Zr2NbPtS8 (Imm2)

This crystal was modelled from Zr2NbMoS8 (Imm2; itself made from MoS2 by substitution) by replacing Mo by Pt.

We optimised the atoms and lattice with plane-wave r2SCAN+D3(BJ) in our DFT code, keeping the symmetry. For comparison we relaxed it with the hybrid HSE06+D3(BJ) (our DFT code) and rVV10 (our DFT code).

Computing times, on virtual CPUs of a shared AMD EPYC server
Method | k-points | One run
r2SCAN+D3(BJ) (our DFT code) | 9×9×9 | 2.6 min on 2 CPUs
r2SCAN+D3(BJ) (VASP) | 9×9×9 | not given
rVV10 (our DFT code) | 9×9×9 | 3 min on 1 CPU
r2SCAN+D3(BJ)-ATM (our DFT code) | 9×9×9 | 93 s on 2 CPUs
HSE06+D3(BJ) (our DFT code) | 9×9×9 | 4.5 min on 16 CPUs
One run is the wall time to compute the 12-atom cell from scratch, at fixed geometry with those k-points, plus any analysis of its bands, orbitals and charges, which differs between methods.

An atom moved by 1.3 Å as the cell relaxed, so its bonds may not be those that it was built with. A machine-learned potential finds that this structure, once disturbed, distorts and gains at least 35 meV per atom. The formation energy's elemental references include the S8 molecule. HSE06+D3(BJ) (our DFT code): In tests on layered crystals, this functional made a layer's own lattice about 1% too small, and put the layers about 3% too close. HSE06+D3(BJ) tends to make a metal's bands too wide and its moments too large, so a GGA is often nearer to measurement. The density of states is a broadened average over interpolated bands, and can be 20% or more from the value at the Fermi level itself.

The crystal is orthorhombic (Imm2). Its primitive cell in POSCAR format:
Zr2NbPtS8
1.0
-3.519 0 0
0 0 -6.1514
1.7595 -11.5891 -3.0757
S Zr Nb Pt
8 2 1 1
Direct
0.9333 0.9023 0.8666
0.3164 0.8505 0.6328
0.0667 0.7689 0.1334
0.1813 0.0025 0.3625
0.4418 0.4064 0.8836
0.8187 0.365 0.6375
0.5582 0.29 0.1164
0.6836 0.4833 0.3672
0.7459 0.7623 0.4918
0.2541 0.2541 0.5082
0 0.5284 0
0.5 0.8863 0

Property | Method and value
Formation energy (eV/atom) | r2SCAN+D3(BJ) gives −1.179, HSE06+D3(BJ) gives −1.154, rVV10 gives −1.078
Volume per atom (Å³) | r2SCAN+D3(BJ) gives 20.91, HSE06+D3(BJ) gives 19.51, rVV10 gives 21.42
Density of states within 0.4 eV of E_F (states/eV per atom) | r2SCAN+D3(BJ) gives 0.38, HSE06+D3(BJ) gives 0.31, rVV10 gives 0.42

It has no band gap in r2SCAN+D3(BJ), and the states at the Fermi level are mainly S p and Zr d. It has none in HSE06+D3(BJ) either. The tight-binding model GFN1-xTB disagrees on the density of states within 0.4 eV of E_F, giving 0.76 states/eV per atom.